Relaxed structures: Mo4Se7Te

A uniaxial stress strained Mo4Se7Te along [001]. Positive strain is tensile. Indices refer to the conventional cell of the ordered crystal (Cm). On the hexagonal axes of the simpler crystal in which Se and Te aren't told apart, [001] is of the type <10-10>. The atoms and the rest of the lattice relaxed, so that the only stress is the imposed one.

Mo4Se7Te (Cm), relaxed in r2SCAN+D3(BJ) (VASP):
{"group": "Cm", "cell": {"a": 26.998, "b": 3.33, "c": 5.763, "beta": 102.3}, "sites": [["Mo", "2a", 0.1282, 0.5, 0.9577], ["Mo", "2a", 0.1284, 0, 0.4662], ["Mo", "2a", 0.3732, 0.5, 0.5399], ["Mo", "2a", 0.3734, 0, 0.0396], ["Se", "2a", 0.0655, 0, 0.7326], ["Se", "2a", 0.1898, 0.5, 0.3555], ["Se", "2a", 0.1913, 0, 0.8593], ["Se", "2a", 0.3107, 0, 0.6442], ["Se", "2a", 0.3108, 0.5, 0.1438], ["Se", "2a", 0.4357, 0.5, 0.2696], ["Se", "2a", 0.4358, 0, 0.7677], ["Te", "2a", 0.0571, 0.5, 0.2238]]}

Mo4Se7Te (Cm), relaxed in rev-vdW-DF2 (VASP):
{"group": "Cm", "cell": {"a": 27.028, "b": 3.331, "c": 5.763, "beta": 102.3}, "sites": [["Mo", "2a", 0.1281, 0.5, 0.9577], ["Mo", "2a", 0.1284, 0, 0.466], ["Mo", "2a", 0.3732, 0.5, 0.5401], ["Mo", "2a", 0.3735, 0, 0.0396], ["Se", "2a", 0.0647, 0, 0.7317], ["Se", "2a", 0.1905, 0.5, 0.3563], ["Se", "2a", 0.1919, 0, 0.8599], ["Se", "2a", 0.3101, 0, 0.6435], ["Se", "2a", 0.3102, 0.5, 0.1431], ["Se", "2a", 0.4364, 0.5, 0.2706], ["Se", "2a", 0.4366, 0, 0.7685], ["Te", "2a", 0.0564, 0.5, 0.2231]]}

Mo4Se7Te (Cm), -1% uniaxial strain along [001], relaxed in r2SCAN+D3(BJ) (VASP):
{"group": "Cm", "cell": {"a": 27.038, "b": 3.338, "c": 5.706, "beta": 102.16}, "sites": [["Mo", "2a", 0.1283, 0.5, 0.9582], ["Mo", "2a", 0.1284, 0, 0.4661], ["Mo", "2a", 0.3732, 0.5, 0.5397], ["Mo", "2a", 0.3734, 0, 0.0393], ["Se", "2a", 0.0655, 0, 0.7336], ["Se", "2a", 0.1899, 0.5, 0.3567], ["Se", "2a", 0.1913, 0, 0.8603], ["Se", "2a", 0.3106, 0, 0.6431], ["Se", "2a", 0.3108, 0.5, 0.1427], ["Se", "2a", 0.4357, 0.5, 0.2686], ["Se", "2a", 0.4359, 0, 0.7668], ["Te", "2a", 0.057, 0.5, 0.2248]]}

Mo4Se7Te (Cm), -1% uniaxial strain along [001], relaxed in rev-vdW-DF2 (VASP):
{"group": "Cm", "cell": {"a": 27.065, "b": 3.339, "c": 5.706, "beta": 102.15}, "sites": [["Mo", "2a", 0.1265, 0.5, 0.9605], ["Mo", "2a", 0.1268, 0, 0.46], ["Mo", "2a", 0.3716, 0.5, 0.5343], ["Mo", "2a", 0.3718, 0, 0.042], ["Se", "2a", 0.0634, 0.5, 0.2324], ["Se", "2a", 0.0636, 0, 0.7304], ["Se", "2a", 0.1898, 0, 0.8578], ["Se", "2a", 0.19, 0.5, 0.3575], ["Se", "2a", 0.3081, 0.5, 0.1392], ["Se", "2a", 0.3094, 0, 0.6426], ["Se", "2a", 0.4353, 0.5, 0.2674], ["Te", "2a", 0.4437, 0, 0.776]]}

Mo4Se7Te (Cm), +1% uniaxial strain along [001], relaxed in r2SCAN+D3(BJ) (VASP):
{"group": "Cm", "cell": {"a": 26.972, "b": 3.323, "c": 5.821, "beta": 102.44}, "sites": [["Mo", "2a", 0.1282, 0.5, 0.9569], ["Mo", "2a", 0.1284, 0, 0.466], ["Mo", "2a", 0.3732, 0.5, 0.5405], ["Mo", "2a", 0.3734, 0, 0.0402], ["Se", "2a", 0.0655, 0, 0.7313], ["Se", "2a", 0.1897, 0.5, 0.3541], ["Se", "2a", 0.1912, 0, 0.858], ["Se", "2a", 0.3108, 0, 0.6455], ["Se", "2a", 0.3109, 0.5, 0.1451], ["Se", "2a", 0.4356, 0.5, 0.2709], ["Se", "2a", 0.4358, 0, 0.7689], ["Te", "2a", 0.0572, 0.5, 0.2226]]}

Mo4Se7Te (Cm), +1% uniaxial strain along [001], relaxed in rev-vdW-DF2 (VASP):
{"group": "Cm", "cell": {"a": 26.994, "b": 3.324, "c": 5.821, "beta": 102.44}, "sites": [["Mo", "2a", 0.1265, 0.5, 0.9602], ["Mo", "2a", 0.1268, 0, 0.4598], ["Mo", "2a", 0.3716, 0.5, 0.5338], ["Mo", "2a", 0.3719, 0, 0.0428], ["Se", "2a", 0.0635, 0.5, 0.2306], ["Se", "2a", 0.0636, 0, 0.7285], ["Se", "2a", 0.1897, 0, 0.8559], ["Se", "2a", 0.1899, 0.5, 0.3555], ["Se", "2a", 0.3082, 0.5, 0.1411], ["Se", "2a", 0.3097, 0, 0.6448], ["Se", "2a", 0.4353, 0.5, 0.2693], ["Te", "2a", 0.4435, 0, 0.7777]]}

Mo4Se7Te (Cm), +2% uniaxial strain along [001], relaxed in r2SCAN+D3(BJ) (VASP):
{"group": "Cm", "cell": {"a": 26.935, "b": 3.316, "c": 5.878, "beta": 102.58}, "sites": [["Mo", "2a", 0.1266, 0.5, 0.9594], ["Mo", "2a", 0.1268, 0, 0.4592], ["Mo", "2a", 0.3716, 0.5, 0.5341], ["Mo", "2a", 0.3718, 0, 0.0438], ["Se", "2a", 0.0643, 0.5, 0.2301], ["Se", "2a", 0.0644, 0, 0.7281], ["Se", "2a", 0.189, 0, 0.8538], ["Se", "2a", 0.1892, 0.5, 0.3534], ["Se", "2a", 0.3088, 0.5, 0.1431], ["Se", "2a", 0.3104, 0, 0.647], ["Se", "2a", 0.4345, 0.5, 0.2698], ["Te", "2a", 0.4427, 0, 0.7783]]}

Mo4Se7Te (Cm), +2% uniaxial strain along [001], relaxed in rev-vdW-DF2 (VASP):
{"group": "Cm", "cell": {"a": 26.942, "b": 3.318, "c": 5.879, "beta": 102.58}, "sites": [["Mo", "2a", 0.128, 0.5, 0.956], ["Mo", "2a", 0.1283, 0, 0.4655], ["Mo", "2a", 0.3733, 0.5, 0.5412], ["Mo", "2a", 0.3736, 0, 0.0408], ["Se", "2a", 0.0646, 0, 0.7289], ["Se", "2a", 0.1902, 0.5, 0.3533], ["Se", "2a", 0.1917, 0, 0.8572], ["Se", "2a", 0.3102, 0, 0.6463], ["Se", "2a", 0.3104, 0.5, 0.1459], ["Se", "2a", 0.4365, 0.5, 0.2732], ["Se", "2a", 0.4366, 0, 0.771], ["Te", "2a", 0.0565, 0.5, 0.2206]]}

Mo4Se7Te (Cm), +2% uniaxial strain along [001], other dimensions held, relaxed in r2SCAN+D3(BJ) (VASP):
{"group": "Cm", "cell": {"a": 27.029, "b": 3.33, "c": 5.878, "beta": 102.53}, "sites": [["Mo", "2a", 0.1282, 0.5, 0.9565], ["Mo", "2a", 0.1284, 0, 0.4661], ["Mo", "2a", 0.3732, 0.5, 0.5406], ["Mo", "2a", 0.3734, 0, 0.0403], ["Se", "2a", 0.0659, 0, 0.7311], ["Se", "2a", 0.1893, 0.5, 0.3532], ["Se", "2a", 0.1909, 0, 0.8571], ["Se", "2a", 0.3111, 0, 0.6464], ["Se", "2a", 0.3113, 0.5, 0.146], ["Se", "2a", 0.4353, 0.5, 0.2711], ["Se", "2a", 0.4354, 0, 0.7692], ["Te", "2a", 0.0576, 0.5, 0.2225]]}

Mo4Se7Te (Cm), +2% uniaxial strain along [001], other dimensions held, relaxed in rev-vdW-DF2 (VASP):
{"group": "Cm", "cell": {"a": 27.051, "b": 3.331, "c": 5.879, "beta": 102.54}, "sites": [["Mo", "2a", 0.1281, 0.5, 0.9564], ["Mo", "2a", 0.1284, 0, 0.4659], ["Mo", "2a", 0.3732, 0.5, 0.5408], ["Mo", "2a", 0.3735, 0, 0.0404], ["Se", "2a", 0.0651, 0, 0.73], ["Se", "2a", 0.1899, 0.5, 0.3537], ["Se", "2a", 0.1915, 0, 0.8575], ["Se", "2a", 0.3105, 0, 0.6459], ["Se", "2a", 0.3106, 0.5, 0.1455], ["Se", "2a", 0.436, 0.5, 0.2721], ["Se", "2a", 0.4362, 0, 0.7701], ["Te", "2a", 0.0569, 0.5, 0.2217]]}
